Relaxed structures: Zr2GeSiO8

A uniaxial stress strained Zr2GeSiO8 along [100]. Positive strain is tensile. The atoms and the rest of the lattice relaxed, so that the only stress is the imposed one.

Zr2GeSiO8 (I-4), -1.6% uniaxial strain along [100], relaxed in PBE (VASP):
{"group": "C2", "cell": {"a": 6.801, "b": 10.712, "c": 4.766, "beta": 134.22}, "sites": [["Ge", "2b", 0, 0.2474, 0.5], ["O", "4c", 0.165, 0.9224, 0.9132], ["O", "4c", 0.1675, 0.3309, 0.3921], ["O", "4c", 0.2234, 0.6694, 0.0537], ["O", "4c", 0.2484, 0.0779, 0.4167], ["Si", "2a", 0, 0.0008, 0], ["Zr", "2a", 0, 0.4994, 0], ["Zr", "2b", 0, 0.7514, 0.5]]}

Zr2GeSiO8 (I-4), -0.8% uniaxial strain along [100], relaxed in PBE (VASP):
{"group": "C2", "cell": {"a": 6.825, "b": 10.686, "c": 4.805, "beta": 134.61}, "sites": [["Ge", "2b", 0, 0.2487, 0.5], ["O", "4c", 0.1654, 0.9223, 0.9143], ["O", "4c", 0.1677, 0.3308, 0.392], ["O", "4c", 0.2237, 0.6693, 0.0549], ["O", "4c", 0.2494, 0.0779, 0.4164], ["Si", "2a", 0, 0.0004, 0], ["Zr", "2a", 0, 0.4997, 0], ["Zr", "2b", 0, 0.7507, 0.5]]}

Zr2GeSiO8 (I-4), +0.8% uniaxial strain along [100], relaxed in PBE (VASP):
{"group": "C2", "cell": {"a": 6.859, "b": 10.638, "c": 4.829, "beta": 134.61}, "sites": [["Ge", "2a", 0, 0.7513, 0], ["O", "4c", 0.1646, 0.0778, 0.4135], ["O", "4c", 0.1671, 0.6692, 0.8912], ["O", "4c", 0.2235, 0.3307, 0.5553], ["O", "4c", 0.2494, 0.9221, 0.9156], ["Si", "2b", 0, 0.9996, 0.5], ["Zr", "2a", 0, 0.2493, 0], ["Zr", "2b", 0, 0.5003, 0.5]]}

Zr2GeSiO8 (I-4), +1.6% uniaxial strain along [100], relaxed in PBE (VASP):
{"group": "C2", "cell": {"a": 6.868, "b": 10.615, "c": 4.815, "beta": 134.23}, "sites": [["Ge", "2b", 0, 0.7526, 0.5], ["O", "4c", 0.1634, 0.0777, 0.9115], ["O", "4c", 0.1662, 0.6692, 0.3905], ["O", "4c", 0.2231, 0.3306, 0.0547], ["O", "4c", 0.2485, 0.922, 0.4152], ["Si", "2a", 0, 0.9991, 0], ["Zr", "2a", 0, 0.5006, 0], ["Zr", "2b", 0, 0.2486, 0.5]]}

Zr2GeSiO8 (I-4), +1.6% uniaxial strain along [100], other dimensions held, relaxed in PBE (VASP):
{"group": "C2", "cell": {"a": 6.905, "b": 10.661, "c": 4.844, "beta": 134.55}, "sites": [["Ge", "2b", 0, 0.7514, 0.5], ["O", "4c", 0.1639, 0.0774, 0.9125], ["O", "4c", 0.1666, 0.6696, 0.3905], ["O", "4c", 0.2232, 0.3302, 0.0552], ["O", "4c", 0.2492, 0.9226, 0.4153], ["Si", "2a", 0, 0.9997, 0], ["Zr", "2a", 0, 0.5004, 0], ["Zr", "2b", 0, 0.249, 0.5]]}
